Crystal record: La2YSbP (Pmc21)

La2YSbP was built from La2YSb2 (P4/mbm) by replacing 50% of the Sb by P in an ordered pattern.

VASP relaxed the cell in r2SCAN, with PBE PAW potentials (P, Y_sv, Sb, La), a 450 eV cutoff, Gaussian smearing of 0.1 eV. That geometry also served for the hybrid HSE06 (VASP).

Computing times, on virtual CPUs of a shared Intel Xeon server
Method | k-points | One run
r2SCAN (VASP) | 4×4×8 | 3.9 min on 16 CPUs
MN15-L (VASP) | 4×4×8 | 19 min on 12 CPUs
revTPSS (VASP) | 4×4×8 | 16 min on 4 CPUs
HSE06 (VASP) | 4×4×8 | 19 min on 16 CPUs
One run is the wall time to compute the 10-atom cell from scratch, at fixed geometry with those k-points, plus any analysis of its bands, orbitals and charges, which differs between methods. HSE06 (VASP) takes its exact exchange from every second k-point along each axis.

The formation energy's elemental references include orthorhombic P. HSE06 tends to make a metal's bands too wide and its moments too large, so a GGA is often nearer to measurement. The density of states is a broadened average over interpolated bands, and can be 20% or more from the value at the Fermi level itself.

Formation energy (eV/atom): r2SCAN gives −1.309
Volume per atom (Å³): r2SCAN gives 28.81
Density of states within 0.4 eV of E_F (states/eV per atom): r2SCAN gives 0.75, HSE06 gives 0.59

It has no band gap in r2SCAN, and the states at the Fermi level are mainly La d and Y d. It has none in HSE06 either. r2SCAN in the program GPAW has no result, as it didn't converge within the allowed steps.

At 0 K, the machine-learned potential PET-OMAD-S finds it unstable, with imaginary vibration in a supercell of 20 atoms (down to 40i cm⁻¹). Its r2SCAN energy of mixing from La2YSb2 and La2YP2 in the P4/mbm structure is +26 meV/atom.

The crystal is orthorhombic (Pmc21). Its primitive cell in JSON:
{"lattice_angstrom": [[8.2151, 0.0, 0.0], [0.0, 8.1889, 0.0], [0.0, 0.0, 4.2823]], "species": ["Y", "Y", "P", "P", "Sb", "Sb", "La", "La", "La", "La"], "fractional": [[0.0142, 0.0049, 0.5], [0.4858, 0.5049, 0.5], [0.336, 0.8362, 0.5], [0.164, 0.3362, 0.5], [0.6552, 0.1574, 0.5], [0.8448, 0.6574, 0.5], [0.1637, 0.6522, 0.0], [0.8726, 0.3493, 0.0], [0.3363, 0.1522, 0.0], [0.6274, 0.8493, 0.0]]}